GaAl6N4As3 (R3m)

This crystal was derived from GaAl6P4As3 (R3m; itself made from AlP by substitution) by replacing P by N.

How was it computed?
Structure relaxed by r2SCAN in the program VASP. Relaxed separately: PBEsol (VASP) and the machine-learned potential PET-MAD-S 1.6.

Computing times, on virtual CPUs of a shared Intel Xeon server
Method | k-points | One run
r2SCAN (VASP) | 10×10×10 | 4.5 min on 8 CPUs
PBEsol (VASP) | 10×10×10 | 4.4 min on 4 CPUs
LAK (VASP) | 10×10×10 | 33 min on 6 CPUs
HSE06 (VASP) | 6×6×6 | 2.7 h on 16 CPUs
PET-MAD-S 1.6 | n/a | under 1 s on 1 CPU
One run is the wall time to compute the 14-atom cell from scratch, at fixed geometry with those k-points, plus any analysis of its bands, orbitals and charges, which differs between methods.

The density of states is a broadened average over interpolated bands, and can be 20% or more from the value at the Fermi level itself.

Where are the atoms?
The crystal is trigonal (R3m). Its primitive cell in POSCAR format:
GaAl6N4As3
1.0
1.7312 2.9985 0
-1.7312 2.9985 0
0 -1.999 20.4816
Al N Ga As
6 4 1 3
Direct
0.9984 0.9984 0.9953
0.2733 0.2733 0.8199
0.8599 0.8599 0.5797
0.1539 0.1539 0.4618
0.4289 0.4289 0.2866
0.7231 0.7231 0.1692
0.5986 0.5986 0.7959
0.8904 0.8904 0.6713
0.1846 0.1846 0.5537
0.7538 0.7538 0.2613
0.5665 0.5665 0.6995
0.313 0.313 0.9389
0.4682 0.4682 0.4046
0.0375 0.0375 0.1124

What is known of its stability?
At 0 K, PET-MAD-S 1.6 finds no imaginary vibration in a supercell of 56 atoms.

What does the calculation predict?
Property | Method and value
Formation energy (eV/atom) | r2SCAN gives −0.633, PBEsol gives −0.521, PET-MAD-S 1.6 gives −0.630
Volume per atom (Å³) | r2SCAN gives 15.19, PBEsol gives 14.95, PET-MAD-S 1.6 gives 15.04
Bulk modulus (GPa) | PET-MAD-S 1.6 gives 115
Density of states within 0.4 eV of E_F (states/eV per atom) | r2SCAN gives 0.11, PBEsol gives 0.19

It has no band gap in r2SCAN.